Relaxed structures: HfIr2Ga

In HfIr2Ga, a fraction x of the Hf atoms was replaced by Zr. Every composition used one cell of 8 atoms with 2 of these sites, and the atoms and the lattice relaxed.

HfIr2Ga (Fmmm), relaxed in OFR2 (VASP):
{"group": "Fmmm", "cell": {"a": 5.888, "b": 5.889, "c": 7.087}, "sites": [["Ga", "4b", 0, 0, 0.5], ["Hf", "4a", 0, 0, 0], ["Ir", "8f", 0.25, 0.25, 0.25]]}

HfZrIr4Ga2 (Cmmm), relaxed in PBEsol (our DFT code):
{"group": "Cmmm", "cell": {"a": 5.889, "b": 7.136, "c": 5.888}, "sites": [["Ga", "2b", 0, 0.5, 0], ["Ga", "2d", 0, 0, 0.5], ["Hf", "2c", 0, 0.5, 0.5], ["Ir", "8m", 0.25, 0.25, 0.2511], ["Zr", "2a", 0, 0, 0]]}

HfZrIr4Ga2 (Cmmm), relaxed in OFR2 (VASP):
{"group": "Cmmm", "cell": {"a": 5.899, "b": 7.121, "c": 5.899}, "sites": [["Ga", "2b", 0, 0.5, 0], ["Ga", "2d", 0, 0, 0.5], ["Hf", "2c", 0, 0.5, 0.5], ["Ir", "8m", 0.25, 0.25, 0.2516], ["Zr", "2a", 0, 0, 0]]}

HfZrIr4Ga2 (Cmmm), relaxed in HSE06 (our DFT code):
{"group": "Cmmm", "cell": {"a": 5.933, "b": 7.093, "c": 5.933}, "sites": [["Ga", "2b", 0, 0.5, 0], ["Ga", "2d", 0, 0, 0.5], ["Hf", "2c", 0, 0.5, 0.5], ["Ir", "8m", 0.25, 0.25, 0.2509], ["Zr", "2a", 0, 0, 0]]}

ZrIr2Ga (I4/mmm), relaxed in OFR2 (VASP):
{"group": "I4/mmm", "cell": {"a": 4.175, "c": 7.165}, "sites": [["Ga", "2b", 0, 0, 0.5], ["Ir", "4d", 0, 0.5, 0.25], ["Zr", "2a", 0, 0, 0]]}
